Relaxed structures: HfTiSi2

One point defect at a time was put into HfTiSi2: Ti vacancy; Hf interstitial. The perfect cell has 32 atoms. Its lattice was held, and the atoms relaxed.

A neutral Ti vacancy in HfTiSi2 (P21/m), 32-atom cell, relaxed in PBE:
31
Lattice="-5.0874 0 6.7077 5.1986 0 6.7927 -5.143 7.4297 -0.0425" pbc="T T T"
Ti -4.463 6.499 1.19
Hf -1.908 4.64 2.149
Hf -1.902 0.929 2.156
Si -4.44 4.618 3.005
Si 0.73 0.929 3.051
Si -5.826 6.504 3.65
Si -0.683 2.783 3.692
Hf -3.186 2.79 4.548
Hf -3.221 6.48 4.538
Ti -0.603 4.631 5.547
Ti -5.746 4.656 5.504
Ti -0.599 0.929 5.569
Si -3.314 0.929 6.476
Si 1.867 0.929 6.491
Si -3.278 4.654 6.494
Si -6.839 2.736 6.852
Si -6.886 6.512 6.941
Si -1.696 6.552 6.895
Si -1.743 2.776 6.984
Ti -4.407 2.788 7.94
Ti 0.713 2.773 7.938
Ti -4.43 6.514 7.895
Hf -1.842 0.929 8.905
Hf -1.853 4.647 8.899
Si 0.789 0.929 9.812
Si -4.384 4.669 9.755
Si -0.618 2.742 10.532
Si -5.761 6.545 10.489
Hf -3.165 2.808 11.288
Hf -3.13 6.497 11.298
Si -3.223 4.633 13.244

A neutral Hf interstitial in HfTiSi2 (P21/m), 32-atom cell, relaxed in PBE:
33
Lattice="-5.0874 0 6.7077 5.1986 0 6.7927 -5.143 7.4297 -0.0425" pbc="T T T"
Si -1.724 2.581 0.289
Ti -4.507 6.257 1.191
Hf -1.908 0.757 2.216
Hf -1.919 4.478 2.197
Si 0.673 0.757 3.021
Si -4.432 4.492 3.077
Si -0.705 2.647 3.749
Si -5.903 6.305 3.678
Hf -3.224 2.617 4.635
Hf -3.298 6.442 4.574
Ti -1.244 4.917 5.003
Hf -0.644 0.738 5.632
Ti -5.779 4.511 5.561
Ti -0.131 3.772 6.083
Si -3.405 0.712 6.532
Si -3.409 4.517 6.527
Si 1.881 0.789 6.606
Si -6.94 6.348 7.042
Si -1.773 6.337 7.037
Si -1.983 2.58 7.116
Ti -4.456 6.385 7.923
Ti -4.47 2.635 7.965
Ti 0.752 2.597 8.094
Hf -1.909 0.819 8.948
Hf -1.88 4.466 8.972
Si -4.406 4.485 9.794
Si 0.809 0.815 9.858
Si -5.766 6.521 10.198
Si -0.627 2.641 10.5
Hf -3.103 2.562 11.304
Hf -3.236 6.279 11.369
Ti -0.594 0.747 12.295
Si -2.992 4.441 13.321
